Relaxed structures: Ge2Si3C3

Shear strain was applied to Ge2Si3C3 between [11-20] and [1-100]. The strain is the decrease of the right angle between them, in hundredths of a radian. Indices refer to the conventional cell of the ordered crystal (P3m1). Only the atoms relaxed in the strained cells.

Ge2Si3C3 (P3m1), relaxed in r2SCAN (our DFT code):
{"group": "P3m1", "cell": {"a": 3.241, "c": 11.337}, "sites": [["C", "1a", 0, 0, 0.3003], ["C", "1a", 0, 0, 0.755], ["C", "1c", "2/3", "1/3", 0.5376], ["Ge", "1a", 0, 0, 0.478], ["Ge", "1a", 0, 0, 0.9316], ["Si", "1c", "2/3", "1/3", 0.0436], ["Si", "1c", "2/3", "1/3", 0.2494], ["Si", "1c", "2/3", "1/3", 0.7046]]}

Ge2Si3C3 (P3m1), relaxed in PBEsol (our DFT code):
{"group": "P3m1", "cell": {"a": 3.197, "c": 11.482}, "sites": [["C", "1a", 0, 0, 0.3028], ["C", "1a", 0, 0, 0.7523], ["C", "1c", "2/3", "1/3", 0.5374], ["Ge", "1a", 0, 0, 0.4778], ["Ge", "1a", 0, 0, 0.9267], ["Si", "1c", "2/3", "1/3", 0.049], ["Si", "1c", "2/3", "1/3", 0.2519], ["Si", "1c", "2/3", "1/3", 0.7021]]}

Ge2Si3C3 (P3m1), relaxed in AM05 (VASP):
{"group": "P3m1", "cell": {"a": 3.201, "c": 11.517}, "sites": [["C", "1a", 0, 0, 0.3023], ["C", "1a", 0, 0, 0.7517], ["C", "1c", "2/3", "1/3", 0.5381], ["Ge", "1a", 0, 0, 0.4777], ["Ge", "1a", 0, 0, 0.9268], ["Si", "1c", "2/3", "1/3", 0.0498], ["Si", "1c", "2/3", "1/3", 0.2517], ["Si", "1c", "2/3", "1/3", 0.702]]}

Ge2Si3C3 (P3m1), relaxed in r2SCAN+SOC (our DFT code):
{"group": "P3m1", "cell": {"a": 3.242, "c": 11.333}, "sites": [["C", "1a", 0, 0, 0.3002], ["C", "1a", 0, 0, 0.7551], ["C", "1c", "2/3", "1/3", 0.5376], ["Ge", "1a", 0, 0, 0.478], ["Ge", "1a", 0, 0, 0.9317], ["Si", "1c", "2/3", "1/3", 0.0434], ["Si", "1c", "2/3", "1/3", 0.2493], ["Si", "1c", "2/3", "1/3", 0.7046]]}

Ge2Si3C3 (P3m1), relaxed in MS-PBEl (VASP):
{"group": "P3m1", "cell": {"a": 3.232, "c": 11.413}, "sites": [["C", "1a", 0, 0, 0.3011], ["C", "1a", 0, 0, 0.7542], ["C", "1c", "2/3", "1/3", 0.5374], ["Ge", "1a", 0, 0, 0.4773], ["Ge", "1a", 0, 0, 0.9305], ["Si", "1c", "2/3", "1/3", 0.0459], ["Si", "1c", "2/3", "1/3", 0.2499], ["Si", "1c", "2/3", "1/3", 0.7038]]}

Ge2Si3C3 (P3m1), relaxed in HSE06 (our DFT code):
{"group": "P3m1", "cell": {"a": 3.217, "c": 11.382}, "sites": [["C", "1a", 0, 0, 0.3017], ["C", "1a", 0, 0, 0.7538], ["C", "1c", "2/3", "1/3", 0.5374], ["Ge", "1a", 0, 0, 0.478], ["Ge", "1a", 0, 0, 0.9291], ["Si", "1c", "2/3", "1/3", 0.0459], ["Si", "1c", "2/3", "1/3", 0.2507], ["Si", "1c", "2/3", "1/3", 0.7033]]}

Ge2Si3C3 (P3m1), relaxed in LDA (CP2K):
{"group": "P3m1", "cell": {"a": 3.168, "c": 11.359}, "sites": [["C", "1a", 0, 0, 0.303], ["C", "1a", 0, 0, 0.753], ["C", "1c", "2/3", "1/3", 0.5371], ["Ge", "1a", 0, 0, 0.4777], ["Ge", "1a", 0, 0, 0.9273], ["Si", "1c", "2/3", "1/3", 0.0482], ["Si", "1c", "2/3", "1/3", 0.2513], ["Si", "1c", "2/3", "1/3", 0.7022]]}

Ge2Si3C3 (P3m1), +1.5% shear strain between [11-20] and [1-100], relaxed in r2SCAN (our DFT code):
8
Lattice="1.6407 2.8176 0 1.5987 -2.7933 0 0 0 -11.3401" pbc="T T T"
Ge 0.004 -0.001 -10.564
C 0.005 0 -8.562
Si 1.627 0.948 -7.99
C 1.621 0.948 -6.097
Ge 0.002 0 -5.42
C 0.007 0 -3.406
Si 1.629 0.947 -2.828
Si 1.613 0.947 -0.494

Ge2Si3C3 (P3m1), +1.5% shear strain between [11-20] and [1-100], relaxed in PBEsol (our DFT code):
8
Lattice="1.6193 2.7808 0 1.5778 -2.7568 0 0 0 -11.482" pbc="T T T"
Ge 0.001 0 -10.639
C 0.004 0 -8.636
Si 1.604 0.935 -8.061
C 1.599 0.935 -6.171
Ge 0.003 0 -5.486
C 0.012 0 -3.477
Si 1.612 0.935 -2.893
Si 1.588 0.935 -0.565

Ge2Si3C3 (P3m1), +1.5% shear strain between [11-20] and [1-100], relaxed in r2SCAN+SOC (our DFT code):
8
Lattice="1.6418 2.8194 0 1.5997 -2.7951 0 0 0 -11.336" pbc="T T T"
Ge 0.003 0 -10.561
C 0.005 0 -8.559
Si 1.629 0.948 -7.987
C 1.623 0.948 -6.095
Ge 0.002 0 -5.419
C 0.007 0 -3.404
Si 1.63 0.948 -2.826
Si 1.612 0.948 -0.493

Ge2Si3C3 (P3m1), +1.5% shear strain between [11-20] and [1-100], relaxed in HSE06 (our DFT code):
8
Lattice="1.6292 2.7978 0 1.5875 -2.7737 0 0 0 -11.3831" pbc="T T T"
Ge 3.21 0.027 -10.575
C 0.01 -0.002 -8.58
Si 1.62 0.939 -8.006
C 1.613 0.939 -6.118
Ge 0.005 -0.001 -5.442
C 0.01 -0.001 -3.434
Si 1.62 0.94 -2.855
Si 1.591 0.945 -0.523

Ge2Si3C3 (P3m1), +1.5% shear strain between [11-20] and [1-100], relaxed in LDA (CP2K):
8
Lattice="1.6044 2.7552 0 1.5633 -2.7315 0 0 0 -11.3597" pbc="T T T"
Ge 1.562 -2.728 -10.535
C 0.005 -0.002 -8.555
Si 1.591 0.925 -7.978
C 1.587 0.925 -6.101
Ge 0.004 -0.001 -5.427
C 0.011 -0.001 -3.442
Si 1.596 0.925 -2.854
Si 1.571 0.931 -0.546

Ge2Si3C3 (P3m1), +3% shear strain between [11-20] and [1-100], relaxed in r2SCAN (our DFT code):
8
Lattice="1.6618 2.8297 0 1.5776 -2.7811 0 0 0 -11.3401" pbc="T T T"
Ge 0.007 0.001 -10.562
C 0.01 -0.001 -8.561
Si 1.635 0.959 -7.988
C 1.623 0.959 -6.097
Ge 0.004 0 -5.42
C 0.014 -0.001 -3.407
Si 1.638 0.959 -2.829
Si 1.604 0.961 -0.497

Ge2Si3C3 (P3m1), +3% shear strain between [11-20] and [1-100], relaxed in PBEsol (our DFT code):
8
Lattice="1.6401 2.7928 0 1.557 -2.7448 0 0 0 -11.482" pbc="T T T"
Ge 3.194 0.052 -10.636
C 0.011 -0.001 -8.634
Si 1.612 0.946 -8.058
C 1.602 0.946 -6.17
Ge 0.008 -0.001 -5.486
C 0.026 -0.003 -3.479
Si 1.627 0.945 -2.896
Si 1.567 0.951 -0.57

Ge2Si3C3 (P3m1), +3% shear strain between [11-20] and [1-100], relaxed in AM05 (VASP):
8
Lattice="1.5929 2.7124 0 1.5123 -2.6659 0 0 0 -12.3584" pbc="T T T"
Ge 0.038 -0.003 -11.169
C 0.039 -0.001 -9.086
Si 1.588 0.919 -8.516
C 1.559 0.92 -6.622
Ge 0.011 0 -5.915
C 3.104 0.045 -3.898
Si 1.548 0.918 -3.304
Si 1.483 0.925 -0.923

Ge2Si3C3 (P3m1), +3% shear strain between [11-20] and [1-100], relaxed in r2SCAN+SOC (our DFT code):
8
Lattice="1.6629 2.8316 0 1.5787 -2.783 0 0 0 -11.336" pbc="T T T"
Ge 0.006 0.001 -10.56
C 0.011 -0.001 -8.558
Si 1.637 0.96 -7.986
C 1.624 0.96 -6.094
Ge 0.004 0 -5.418
C 0.014 -0.001 -3.404
Si 1.639 0.96 -2.827
Si 1.604 0.962 -0.495

Ge2Si3C3 (P3m1), +3% shear strain between [11-20] and [1-100], relaxed in HSE06 (our DFT code):
8
Lattice="1.6501 2.8099 0 1.5666 -2.7616 0 0 0 -11.3831" pbc="T T T"
Ge 3.202 0.055 -10.571
C 0.02 -0.004 -8.578
Si 1.632 0.949 -8.003
C 1.618 0.95 -6.117
Ge 0.012 -0.003 -5.441
C 0.021 -0.002 -3.436
Si 1.632 0.952 -2.857
Si 1.569 0.961 -0.53

Ge2Si3C3 (P3m1), +3% shear strain between [11-20] and [1-100], relaxed in LDA (CP2K):
8
Lattice="1.625 2.7671 0 1.5427 -2.7196 0 0 0 -11.3597" pbc="T T T"
Ge 1.543 -2.716 -10.534
C 0.01 -0.001 -8.554
Si 1.597 0.937 -7.977
C 1.589 0.937 -6.101
Ge 0.007 -0.001 -5.427
C 0.021 -0.002 -3.442
Si 1.608 0.937 -2.855
Si 1.558 0.943 -0.548

Ge2Si3C3 (P3m1), +4.5% shear strain between [11-20] and [1-100], relaxed in r2SCAN (our DFT code) (doubtful: two programs disagree under PBEsol):
8
Lattice="1.6828 2.8419 0 1.5566 -2.769 0 0 0 -11.3401" pbc="T T T"
Ge 0.009 0.002 -10.559
C 0.015 -0.002 -8.559
Si 1.643 0.971 -7.986
C 1.625 0.971 -6.096
Ge 0.006 -0.001 -5.42
C 0.022 -0.002 -3.408
Si 1.648 0.972 -2.832
Si 1.595 0.975 -0.501

Ge2Si3C3 (P3m1), +4.5% shear strain between [11-20] and [1-100], relaxed in PBEsol (our DFT code) (doubtful: two programs disagree under PBEsol):
8
Lattice="1.6609 2.8048 0 1.5363 -2.7328 0 0 0 -11.482" pbc="T T T"
Ge 3.174 0.079 -10.629
C 0.022 -0.002 -8.628
Si 1.624 0.958 -8.054
C 1.611 0.957 -6.168
Ge 0.019 -0.003 -5.486
C 0.049 -0.007 -3.481
Si 1.652 0.953 -2.9
Si 1.524 0.972 -0.581

Ge2Si3C3 (P3m1), +4.5% shear strain between [11-20] and [1-100], relaxed in AM05 (VASP):
8
Lattice="1.6131 2.7241 0 1.4921 -2.6542 0 0 0 -12.3584" pbc="T T T"
Ge 0.096 -0.013 -11.151
C 0.09 0.003 -9.08
Si 1.634 0.935 -8.511
C 1.571 0.935 -6.62
Ge 0.025 0.002 -5.916
C 3.086 0.065 -3.904
Si 1.526 0.927 -3.311
Si 1.368 0.943 -0.94

Ge2Si3C3 (P3m1), +4.5% shear strain between [11-20] and [1-100], relaxed in r2SCAN+SOC (our DFT code):
8
Lattice="1.6839 2.8437 0 1.5576 -2.7708 0 0 0 -11.336" pbc="T T T"
Ge 0.007 0.002 -10.557
C 0.016 -0.002 -8.557
Si 1.645 0.972 -7.984
C 1.626 0.972 -6.094
Ge 0.007 -0.001 -5.418
C 0.022 -0.002 -3.405
Si 1.649 0.972 -2.83
Si 1.595 0.975 -0.498

Ge2Si3C3 (P3m1), +4.5% shear strain between [11-20] and [1-100], relaxed in MS-PBEl (VASP):
8
Lattice="1.678 2.8336 0 1.5521 -2.761 0 0 0 -11.4196" pbc="T T T"
Ge 0.015 -0.007 -10.622
C 0.02 0.001 -8.612
Si 1.64 0.971 -8.036
C 1.616 0.967 -6.138
Ge 0.002 -0.004 -5.453
C 0.022 0.004 -3.44
Si 1.643 0.975 -2.854
Si 1.587 0.967 -0.523

Ge2Si3C3 (P3m1), +4.5% shear strain between [11-20] and [1-100], relaxed in HSE06 (our DFT code):
8
Lattice="1.671 2.8219 0 1.5457 -2.7496 0 0 0 -11.3831" pbc="T T T"
Ge 3.191 0.089 -10.571
C 0.031 -0.01 -8.578
Si 1.645 0.956 -8.003
C 1.624 0.959 -6.117
Ge 0.019 -0.006 -5.44
C 0.033 -0.005 -3.435
Si 1.645 0.962 -2.856
Si 1.545 0.986 -0.531

Ge2Si3C3 (P3m1), +4.5% shear strain between [11-20] and [1-100], relaxed in LDA (CP2K):
8
Lattice="1.6456 2.779 0 1.5221 -2.7077 0 0 0 -11.3597" pbc="T T T"
Ge 1.524 -2.704 -10.53
C 0.016 -0.001 -8.551
Si 1.604 0.95 -7.974
C 1.592 0.95 -6.1
Ge 0.011 -0.001 -5.427
C 0.032 -0.003 -3.444
Si 1.62 0.948 -2.858
Si 1.541 0.955 -0.555
